Relaxed structures: Zn2PN3

In Zn2PN3, a fraction x of the P atoms was replaced by Sb. Every composition used one cell of 12 atoms with 2 of these sites, and the atoms and the lattice relaxed.

Zn2PN3 (Cmc21), relaxed in PBEsol (VASP):
{"group": "Cmc2_1", "cell": {"a": 9.306, "b": 5.434, "c": 4.939}, "sites": [["N", "4a", 0, 0.38, 0.6663], ["N", "8b", 0.1453, 0.1951, 0.0967], ["P", "4a", 0, 0.34, 0.0128], ["Zn", "8b", 0.1647, 0.1594, 0.4991]]}

Zn2PN3 (Cmc21), relaxed in MS-B86bl (VASP):
{"group": "Cmc2_1", "cell": {"a": 9.381, "b": 5.486, "c": 4.967}, "sites": [["N", "4a", 0, 0.3825, 0.6693], ["N", "8b", 0.1445, 0.1965, 0.0954], ["P", "4a", 0, 0.341, 0.0144], ["Zn", "8b", 0.1641, 0.1587, 0.4981]]}

Zn2PN3 (Cmc21), relaxed in WC (SIESTA):
{"group": "Cmc2_1", "cell": {"a": 9.346, "b": 5.459, "c": 4.96}, "sites": [["N", "4a", 0, 0.378, 0.6639], ["N", "8b", 0.1461, 0.1937, 0.0973], ["P", "4a", 0, 0.3391, 0.0125], ["Zn", "8b", 0.1647, 0.1602, 0.4998]]}

Zn4SbPN6 (Cm), relaxed in MS-B86bl (VASP):
{"group": "Cm", "cell": {"a": 5.649, "b": 9.71, "c": 5.223, "beta": 90.67}, "sites": [["N", "2a", 0.1159, 0.5, 0.1169], ["N", "2a", 0.3375, 0, 0.6853], ["N", "4b", 0.194, 0.141, 0.1071], ["N", "4b", 0.3298, 0.3314, 0.6113], ["P", "2a", 0.3269, 0, 0.0112], ["Sb", "2a", 0.1589, 0.5, 0.5118], ["Zn", "4b", 0.1617, 0.1614, 0.4913], ["Zn", "4b", 0.3449, 0.3243, 0.9984]]}

Zn4SbPN6 (Cm), relaxed in WC (SIESTA):
{"group": "Cm", "cell": {"a": 5.615, "b": 9.656, "c": 5.206, "beta": 90.5}, "sites": [["N", "2a", 0.121, 0.5, 0.1109], ["N", "2a", 0.3321, 0, 0.6799], ["N", "4b", 0.1922, 0.1433, 0.1093], ["N", "4b", 0.3305, 0.3305, 0.6134], ["P", "2a", 0.3249, 0, 0.0099], ["Sb", "2a", 0.1596, 0.5, 0.5095], ["Zn", "4b", 0.1627, 0.1622, 0.4945], ["Zn", "4b", 0.3458, 0.3254, 0.9985]]}

Zn2SbN3 (Cmc21), relaxed in PBEsol (VASP):
{"group": "Cmc2_1", "cell": {"a": 9.969, "b": 5.742, "c": 5.402}, "sites": [["N", "4a", 0, 0.3399, 0.373], ["N", "8b", 0.166, 0.166, 0.8777], ["Sb", "4a", 0, 0.3207, 0.9931], ["Zn", "8b", 0.172, 0.1635, 0.5039]]}

Zn2SbN3 (Cmc21), relaxed in WC (SIESTA):
{"group": "Cmc2_1", "cell": {"a": 10.009, "b": 5.766, "c": 5.426}, "sites": [["N", "4a", 0, 0.3372, 0.3761], ["N", "8b", 0.1669, 0.1647, 0.8767], ["Sb", "4a", 0, 0.319, 0.9929], ["Zn", "8b", 0.1723, 0.1639, 0.5034]]}
